Relaxed structures: CuIn2Bi2

In CuIn2Bi2, one In atom in 12 was replaced by Mg, Ag or Cd. All runs used one cell of 30 atoms, in which the atoms and the lattice relaxed.

CuIn2Bi2 (C2/c), relaxed in PBEsol:
{"group": "C2/c", "cell": {"a": 6.441, "b": 12.071, "c": 6.362, "beta": 90.62}, "sites": [["Bi", "8f", 0.1783, 0.1124, 0.0658], ["Cu", "4e", 0, 0.2491, 0.75], ["In", "8f", 0.1677, 0.3681, 0.4277]]}

CuIn2Bi2 (C2/c), relaxed in r2SCAN:
{"group": "C2/c", "cell": {"a": 6.486, "b": 12.253, "c": 6.407, "beta": 90.54}, "sites": [["Bi", "8f", 0.1846, 0.1116, 0.0625], ["Cu", "4e", 0, 0.2494, 0.75], ["In", "8f", 0.1715, 0.3684, 0.4294]]}

CuIn2Bi2 (C2/c), relaxed in HSE06:
{"group": "C2/c", "cell": {"a": 6.511, "b": 12.213, "c": 6.429, "beta": 90.62}, "sites": [["Bi", "8f", 0.1777, 0.1127, 0.066], ["Cu", "4e", 0, 0.2487, 0.75], ["In", "8f", 0.1679, 0.3707, 0.4299]]}

Mg substituting for In in CuIn2Bi2 (C2/c), 1 in 12, relaxed in PBEsol:
30
Lattice="6.4967 0.0341 6.3993 -3.1558 6.0895 6.3385 -3.1496 -6.0123 6.2712" pbc="T T T"
In -1.021 -1.489 4.301
Bi 1.195 1.619 4.347
Bi 2.124 -1.744 5.208
In -2.1 1.353 5.194
Cu 0.062 -0.034 6.347
In -1.026 -4.67 7.433
Bi -2.006 -1.724 7.473
In 2.209 1.389 7.471
Bi 4.448 -1.729 7.564
In 1.154 -1.451 8.398
Bi -1.095 1.609 8.357
Bi 5.346 1.606 8.383
In -2.044 4.567 8.397
Cu -3.11 -0.077 9.461
Cu 3.299 -0.054 9.539
Cu 0.076 6 9.554
In -0.996 -1.43 10.624
Bi -5.017 1.612 10.687
Bi 1.207 1.635 10.687
In 2.227 4.581 10.706
In 1.261 -4.629 11.447
Bi -4.229 -1.691 11.475
Bi 2.186 -1.692 11.532
Mg -1.963 1.388 11.484
Cu 0.145 -0.056 12.662
Cu 3.334 6.028 12.74
Bi -1.93 -1.659 13.824
In 2.235 1.397 13.842
Bi -1.083 1.675 14.511
In 1.227 -1.462 14.739

Mg substituting for In in CuIn2Bi2 (C2/c), 1 in 12, relaxed in r2SCAN:
30
Lattice="6.5346 0.0267 6.451 -3.1606 6.2124 6.3684 -3.1589 -6.1563 6.3203" pbc="T T T"
In -1.025 -1.538 4.331
Bi 1.388 1.688 4.547
Bi 2.117 -1.809 5.222
In -2.025 1.362 5.165
Cu 0.058 -0.06 6.402
Bi -1.974 -1.777 7.529
In -1.148 -4.77 7.602
In 2.11 1.428 7.615
Bi 4.527 -1.801 7.653
Bi 5.178 1.654 8.292
In 1.191 -1.502 8.437
Bi -1.178 1.643 8.384
In -2.006 4.641 8.424
Cu -3.118 -0.118 9.525
Cu 3.317 -0.088 9.607
Cu 0.095 6.108 9.609
In -0.995 -1.466 10.694
Bi 1.27 1.679 10.831
In 2.216 4.653 10.79
Bi -4.866 1.638 10.881
In 1.428 -4.725 11.413
Bi -4.27 -1.8 11.507
Mg -1.877 1.415 11.508
Bi 2.181 -1.741 11.586
Cu 0.161 -0.089 12.757
Cu 3.371 6.108 12.819
Bi -1.893 -1.716 13.927
In 2.205 1.406 13.984
Bi -1.207 1.72 14.486
In 1.261 -1.503 14.831

Mg substituting for In in CuIn2Bi2 (C2/c), 1 in 12, relaxed in HSE06:
30
Lattice="6.566 0.0424 6.477 -3.1746 6.1775 6.408 -3.1747 -6.0937 6.3314" pbc="T T T"
In -1.013 -1.532 4.36
Bi 1.175 1.646 4.402
Bi 2.173 -1.755 5.263
In -2.141 1.392 5.257
Cu 0.067 -0.016 6.422
In -1.057 -4.687 7.541
Bi -2.016 -1.732 7.537
Bi 4.514 -1.744 7.645
In 2.234 1.452 7.56
In 1.187 -1.482 8.466
Bi -1.097 1.626 8.462
Bi 5.385 1.629 8.495
In -2.032 4.593 8.469
Cu -3.117 -0.086 9.567
Cu 3.341 -0.051 9.644
Cu 0.085 6.086 9.654
In -0.985 -1.491 10.742
Bi 1.207 1.674 10.807
In 2.271 4.626 10.841
Bi -4.981 1.63 10.867
In 1.306 -4.648 11.521
Bi -4.224 -1.733 11.59
Mg -1.944 1.454 11.585
Bi 2.225 -1.696 11.655
Cu 0.159 -0.046 12.792
Cu 3.382 6.126 12.897
Bi -1.93 -1.669 13.959
In 2.237 1.457 14.048
Bi -1.146 1.712 14.613
In 1.269 -1.507 14.878

Ag substituting for In in CuIn2Bi2 (C2/c), 1 in 12, relaxed in PBEsol:
30
Lattice="6.5253 0.0525 6.3834 -3.1518 6.0824 6.3241 -3.1382 -5.9583 6.2126" pbc="T T T"
In -1.039 -1.428 4.277
Bi 1.237 1.588 4.323
Bi 2.076 -1.785 5.172
In -2.091 1.377 5.173
Cu 0.068 -0.01 6.329
In -0.91 -4.634 7.29
In 2.245 1.402 7.433
Bi -1.999 -1.705 7.453
Bi 4.444 -1.686 7.512
In 1.154 -1.403 8.378
Bi -1.086 1.636 8.367
Bi 5.416 1.622 8.35
In -2.05 4.599 8.37
Cu -3.109 -0.034 9.421
Cu 3.337 0.001 9.499
Cu 0.09 6.014 9.517
In -1.002 -1.34 10.603
Bi -4.957 1.677 10.618
Bi 1.224 1.65 10.648
In 2.224 4.591 10.682
In 1.316 -4.576 11.352
Bi -4.229 -1.652 11.416
Bi 2.204 -1.64 11.476
Ag -1.959 1.351 11.468
Cu 0.182 -0.024 12.626
Cu 3.383 6.048 12.685
Bi -1.911 -1.619 13.768
In 2.284 1.442 13.778
Bi -1.018 1.752 14.4
In 1.26 -1.403 14.692

Ag substituting for In in CuIn2Bi2 (C2/c), 1 in 12, relaxed in HSE06:
30
Lattice="6.6039 0.0594 6.4524 -3.1716 6.1724 6.3798 -3.1684 -6.0509 6.2662" pbc="T T T"
In -1.038 -1.489 4.34
Bi 1.249 1.608 4.375
Bi 2.129 -1.756 5.222
In -2.11 1.415 5.211
Cu 0.074 0.002 6.4
Cu -3.164 6.079 6.364
In -0.937 -4.668 7.383
Bi -2.029 -1.732 7.516
In 2.278 1.465 7.523
Bi 4.505 -1.702 7.594
In 1.178 -1.45 8.441
Bi 5.489 1.646 8.447
In -2.042 4.62 8.433
Bi -1.077 1.647 8.451
Cu -3.132 -0.052 9.503
Cu 3.387 0.001 9.593
Cu 0.114 6.112 9.596
In -1.003 -1.408 10.709
Bi -4.958 1.69 10.755
Bi 1.242 1.685 10.753
In 2.257 4.631 10.8
In 1.373 -4.605 11.418
Bi -4.257 -1.698 11.51
Ag -1.95 1.417 11.544
Bi 2.24 -1.653 11.574
Cu 0.202 -0.028 12.742
Bi -1.922 -1.638 13.883
In 2.308 1.494 13.944
Bi -1.042 1.788 14.497
In 1.291 -1.462 14.817

Cd substituting for In in CuIn2Bi2 (C2/c), 1 in 12, relaxed in PBEsol:
30
Lattice="6.508 0.0102 6.3903 -3.1715 6.0527 6.3193 -3.1584 -6.0122 6.2874" pbc="T T T"
In -1.044 -1.506 4.292
Bi 1.212 1.576 4.338
Bi 2.103 -1.774 5.19
In -2.088 1.341 5.185
Cu 0.059 -0.069 6.336
Cu -3.168 5.964 6.317
In -0.983 -4.682 7.413
Bi -2.016 -1.743 7.482
Bi 4.44 -1.736 7.544
In 2.215 1.35 7.473
Bi -1.084 1.581 8.348
In 1.148 -1.494 8.386
Bi 5.38 1.58 8.376
In -2.066 4.538 8.37
Cu -3.134 -0.08 9.467
Cu 3.31 -0.078 9.53
Cu 0.075 5.955 9.518
In -1.011 -1.453 10.629
Bi -5.13 1.59 10.631
Bi 1.233 1.585 10.676
In 2.216 4.532 10.671
In 1.229 -4.669 11.494
Bi -4.271 -1.721 11.464
Bi 2.172 -1.725 11.515
Cd -2.025 1.345 11.514
Cu 0.131 -0.075 12.669
Bi -1.946 -1.712 13.818
In 2.263 1.361 13.816
Bi -1.029 1.615 14.595
In 1.219 -1.488 14.727

Cd substituting for In in CuIn2Bi2 (C2/c), 1 in 12, relaxed in r2SCAN:
30
Lattice="6.5226 0.01 6.4238 -3.1903 6.1758 6.3639 -3.1959 -6.165 6.3516" pbc="T T T"
In -1.061 -1.541 4.323
Bi 1.358 1.644 4.517
Bi 2.074 -1.807 5.191
In -2.058 1.349 5.197
Cu 0.035 -0.088 6.39
Cu -3.187 6.052 6.36
In -1.169 -4.782 7.612
Bi -2.005 -1.793 7.551
Bi 4.491 -1.815 7.62
In 2.106 1.39 7.6
Bi 5.2 1.627 8.294
In 1.155 -1.534 8.427
Bi -1.185 1.613 8.376
In -2.048 4.601 8.404
Cu -3.167 -0.13 9.545
Cu 3.301 -0.109 9.589
Cu 0.07 6.065 9.578
In -1.047 -1.512 10.707
Bi 1.283 1.63 10.819
In 2.186 4.604 10.752
Bi -4.987 1.622 10.87
In 1.34 -4.77 11.476
Bi -4.352 -1.829 11.518
Bi 2.118 -1.775 11.559
Cd -1.976 1.361 11.554
Cu 0.11 -0.115 12.76
Bi -1.945 -1.775 13.947
In 2.17 1.368 13.975
Bi -1.23 1.659 14.555
In 1.209 -1.541 14.822

Cd substituting for In in CuIn2Bi2 (C2/c), 1 in 12, relaxed in HSE06:
30
Lattice="6.5597 0.0143 6.4602 -3.198 6.1445 6.3935 -3.1955 -6.1125 6.3645" pbc="T T T"
In -1.055 -1.553 4.354
Bi 1.198 1.605 4.402
Bi 2.128 -1.763 5.236
In -2.128 1.385 5.251
Cu 0.053 -0.06 6.412
Cu -3.199 6.051 6.399
In -1.064 -4.711 7.566
Bi -2.04 -1.757 7.56
Bi 4.483 -1.765 7.624
In 2.222 1.408 7.571
Bi -1.095 1.592 8.447
In -2.065 4.557 8.441
In 1.163 -1.539 8.457
Bi 5.399 1.593 8.479
Cu -3.159 -0.106 9.579
Cu 3.332 -0.088 9.635
Cu 0.074 6.043 9.622
In -1.024 -1.53 10.759
Bi -5.102 1.6 10.83
Bi 1.232 1.607 10.8
In 2.234 4.566 10.81
In 1.256 -4.707 11.587
Bi -4.295 -1.767 11.598
Bi 2.182 -1.744 11.641
Cd -2.02 1.409 11.618
Cu 0.126 -0.085 12.806
Bi -1.967 -1.737 13.975
In 2.234 1.407 14.026
Bi -1.119 1.636 14.702
In 1.23 -1.558 14.877
